Relaxed structures: CsRbSn2I6

In CsRbSn2I6, every Cs atom was replaced by Na, K or Tl. Each began in the structure of CsRbSn2I6, and the atoms and the lattice relaxed within its symmetry.

TlRbSn2I6 (P4/mmm), held on the lattice of CsRbSn2I6, relaxed in PBE (GPAW):
{"group": "P4/mmm", "cell": {"a": 6.29, "c": 12.58}, "sites": [["I", "1a", 0, 0, 0], ["I", "1b", 0, 0, 0.5], ["I", "4i", 0, 0.5, 0.2403], ["Rb", "1d", 0.5, 0.5, 0.5], ["Sn", "2g", 0, 0, 0.2479], ["Tl", "1c", 0.5, 0.5, 0]]}
